Relaxed structures: BP

In BP, a fraction x of the P atoms was replaced by As. Every composition used one cell of 8 atoms with 4 of these sites, and the atoms and the lattice relaxed.

BP (F-43m), relaxed in optB88-vdW (CP2K):
{"group": "F-43m", "cell": {"a": 4.543}, "sites": [["B", "4a", 0, 0, 0], ["P", "4d", 0.25, 0.25, 0.75]]}

B2AsP (P-4m2), relaxed in PBEsol (VASP):
{"group": "P-4m2", "cell": {"a": 3.285, "c": 4.652}, "sites": [["As", "1d", 0, 0, 0.5], ["B", "2g", 0, 0.5, 0.2366], ["P", "1b", 0.5, 0.5, 0]]}

B2AsP (P-4m2), relaxed in optB88-vdW (CP2K):
{"group": "P-4m2", "cell": {"a": 3.307, "c": 4.685}, "sites": [["As", "1d", 0, 0, 0.5], ["B", "2g", 0, 0.5, 0.2362], ["P", "1b", 0.5, 0.5, 0]]}

BAs (F-43m), relaxed in optB88-vdW (CP2K):
{"group": "F-43m", "cell": {"a": 4.82}, "sites": [["As", "4d", 0.25, 0.25, 0.75], ["B", "4a", 0, 0, 0]]}
